Cs2PbGeIBr5 (I4mm)

Cs2PbGeIBr5 was modelled from CsGeCl3 (R3m) by replacing 50% of the Ge by Pb in an ordered pattern, then replacing Cl by I, then replacing 83.3% of the I by Br in an ordered pattern.

The geometry is from PBEsol (our DFT code, 420 eV cutoff) under symmetry constraints. Single-point runs followed with the hybrid HSE06@PBE (GPAW). Values from the machine-learned potential PET-OMat-S follow a separate relaxation.

Computing times, on virtual CPUs of a shared Intel Xeon (Granite Rapids) server
Method | k-points | One run
PBEsol (our DFT code) | 4×4×4 | 95 s on 1 CPU
HSE06@PBE (GPAW) | 2×2×2 | not given
PET-OMat-S | n/a | under 1 s on 1 CPU
One run is the wall time to compute the 10-atom cell from scratch, at fixed geometry with those k-points, plus any analysis of its bands, orbitals and charges, which differs between methods.

A machine-learned potential finds that this structure, once disturbed, distorts and gains at least 5 meV per atom. Spin-orbit coupling is left out of the properties listed below, though the crystal holds I and Pb. The formation energy's elemental references include the Br2 molecule and the I2 molecule.

Band gap (eV): PBEsol gives 0.86, HSE06@PBE gives 1.38
Formation energy (eV/atom): PBEsol gives −1.289, PET-OMat-S gives −1.290
Volume per atom (Å³): PBEsol gives 37.69, PET-OMat-S gives 40.95

In PBEsol the gap is nearly direct in this ordered cell; the conduction edge is mainly Pb p and Ge p.

At 0 K, PBEsol finds a vibration that is very soft or unstable.

The crystal is tetragonal (I4mm). Its primitive cell in extended XYZ format, in Å:
10
Lattice="-4.0091 4.0091 -5.8621 0 -8.0181 0 -4.0091 -4.0091 5.8621" pbc="T T T"
Br -2.006 1.932 -2.916
Br -5.871 -1.932 -2.916
Br -2.006 -1.932 -2.916
Br -5.871 1.932 -2.916
Br -3.938 0 -0.16
I -7.948 -4.009 0.046
Pb -3.938 -8.018 2.79
Ge -3.938 0 -2.895
Cs -3.938 -4.009 -0.178
Cs -3.938 -4.009 5.684